Relaxed structures: GeSiS2Se2

The S and Se atoms of GeSiS2Se2 were arranged in different patterns on the sites that they share. All patterns used one cell of 12 atoms with 8 of these sites, and the atoms and the lattice relaxed.

GeSiS2Se2 (C2), C2 order with 67% unlike pairs, relaxed in r2SCAN (VASP):
{"group": "C2", "cell": {"a": 8.148, "b": 9.108, "c": 5.669, "beta": 133.84}, "sites": [["Ge", "2b", 0, 0.752, 0.5], ["S", "4c", 0.213, 0.8793, 0.4534], ["Se", "4c", 0.2416, 0.1219, 0.0009], ["Si", "2a", 0, 0.9955, 0]]}

GeSiS2Se2 (P1), P1 order with 67% unlike pairs, relaxed in r2SCAN (VASP):
12
Lattice="2.9767 4.5384 -2.8374 2.8671 -4.5333 -2.94 -5.7313 -0.1312 -5.797" pbc="T T T"
Ge 0.072 2.132 -8.644
Se -1.522 -3.574 -7.332
S -1.191 0.967 -7.196
S -4.365 -1.272 -7.078
S 1.422 -1.204 -7.069
Si 0.062 -0.105 -5.845
Se -1.373 -1.202 -4.458
Se 4.414 -1.134 -4.448
Se 1.398 1.028 -4.383
S 1.62 -3.503 -4.348
Ge 0.016 2.195 -2.857
Si 0.005 -0.042 -0.057

GeSiS2Se2 (P1), P1 order with 58% unlike pairs, relaxed in r2SCAN (VASP):
12
Lattice="2.9561 4.5703 -2.8669 2.902 -4.5098 -2.8229 -5.811 -0.0059 -5.7749" pbc="T T T"
Ge 0.084 2.227 -8.611
Si -2.841 4.525 -8.598
S -1.624 -3.512 -7.197
Se -4.395 -1.169 -7.119
S -1.174 1.08 -7.141
S 1.439 -1.06 -6.991
Si 0.067 0.027 -5.764
Se -1.362 -1.114 -4.403
S 1.262 1.142 -4.386
Se 4.409 -1.119 -4.322
Se 1.529 -3.455 -4.222
Ge -0.018 2.267 -2.918

GeSiS2Se2 (P1), P1 order with 58% unlike pairs, relaxed in LDA (GPAW):
12
Lattice="2.807 4.5848 -2.732 2.765 -4.5352 -2.6983 -5.5336 -0.0052 -5.5181" pbc="T T T"
Se -1.335 -1.136 -9.528
Ge 0.073 2.233 -8.228
Si -2.703 4.54 -8.209
S -1.426 -3.529 -6.878
S 1.362 -1.076 -6.783
S -1.239 1.076 -6.823
Si 0.053 0.021 -5.504
S 1.309 1.138 -4.191
Se -1.31 -1.115 -4.089
Se 1.345 -3.483 -4.031
Ge -0.017 2.273 -2.781
Se 1.348 -1.165 -1.404

GeSiS2Se2 (C2), C2 order with 50% unlike pairs, relaxed in r2SCAN (VASP):
{"group": "C2", "cell": {"a": 8.191, "b": 9.088, "c": 8.181, "beta": 90.0}, "sites": [["Ge", "2a", 0, 0.9977, 0], ["Ge", "2b", 0, 0.5115, 0.5], ["S", "4c", 0.0161, 0.8735, 0.7625], ["S", "4c", 0.2336, 0.6398, 0.5196], ["Se", "4c", 0.0167, 0.3767, 0.2534], ["Se", "4c", 0.2497, 0.6274, 0.9869], ["Si", "4c", 0.2409, 0.7547, 0.7465]]}

GeSiS2Se2 (C2), C2 order with 50% unlike pairs, relaxed in LDA (GPAW):
{"group": "C2", "cell": {"a": 7.797, "b": 9.143, "c": 7.794, "beta": 90.04}, "sites": [["Ge", "2a", 0, 0.9887, 0], ["Ge", "2b", 0, 0.5021, 0.5], ["S", "4c", 0.0072, 0.6262, 0.7482], ["S", "4c", 0.2445, 0.8606, 0.9916], ["Se", "4c", 0.0045, 0.1243, 0.2566], ["Se", "4c", 0.2394, 0.8715, 0.5033], ["Si", "4c", 0.2426, 0.7454, 0.7548]]}
